Computed properties of TaPt2 (Fd-3m)

This crystal was modelled from TaCo2 (Fd-3m) by replacing Co by Pt.

The geometry is from r2SCAN (VASP, 500 eV cutoff) under symmetry constraints. Single-point runs followed with the hybrid HSE06 (VASP). Values from PBEsol (VASP) and the machine-learned potential MACE-MPA-0 follow a separate relaxation.

Computing times, on virtual CPUs of a shared Intel Xeon server
Method | k-points | One run
r2SCAN (VASP) | 9×9×9 | not given
r2SCAN (GPAW) | 9×9×9 | 5.9 min on 8 CPUs
PBEsol (VASP) | 9×9×9 | not given
revTPSS (VASP) | 9×9×9 | not given
OFR2 (VASP) | 9×9×9 | not given
HSE06 (VASP) | 8×8×8 | not given
HSEsol (VASP) | 8×8×8 | not given
MACE-MPA-0 | n/a | under 1 s on 1 CPU
One run is the wall time to compute the 6-atom cell from scratch, at fixed geometry with those k-points, plus any analysis of its bands, orbitals and charges, which differs between methods. HSE06 (VASP) takes its exact exchange from every second k-point along each axis. HSEsol (VASP) takes its exact exchange from every second k-point along each axis.

A machine-learned potential finds that this structure, once disturbed, distorts and gains at least 121 meV per atom. HSE06 tends to make a metal's bands too wide and its moments too large, so a GGA is often nearer to measurement. The density of states is a broadened average over interpolated bands, and can be 20% or more from the value at the Fermi level itself.

The crystal is cubic (Fd-3m). Its primitive cell in POSCAR format:
TaPt2
1.0
0 3.6657 3.6657
3.6657 0 3.6657
3.6657 3.6657 0
Pt Ta
4 2
Direct
0.125 0.125 0.125
0.625 0.125 0.125
0.125 0.125 0.625
0.125 0.625 0.125
0.75 0.75 0.75
0.5 0.5 0.5

Property | r2SCAN | HSE06 | PBEsol | MACE-MPA-0
Formation energy (eV/atom) | −0.270 | n/a | −0.276 | −0.263
Volume per atom (Å³) | 16.42 | n/a | 16.14 | 16.41
Bulk modulus (GPa) | 277 | n/a | 283 | 237
Density of states at E_F (states/eV per atom) | 0.98 | 0.78 | 0.95 | n/a
Shear modulus (GPa) | 126 | n/a | 132 | 110
Debye temperature from elasticity (K) | 335 | n/a | 342 | 313
Highest phonon at Γ (cm⁻¹) | n/a | n/a | 313 | 243

It has no band gap in r2SCAN, and the states at the Fermi level are mainly Ta d and Pt d. It has none in HSE06 or HSEsol either. The force field EAM disagrees on the shear modulus, giving 43 GPa.

At 0 K, PBEsol finds it unstable, with imaginary vibration at the zone centre (down to 78i cm⁻¹).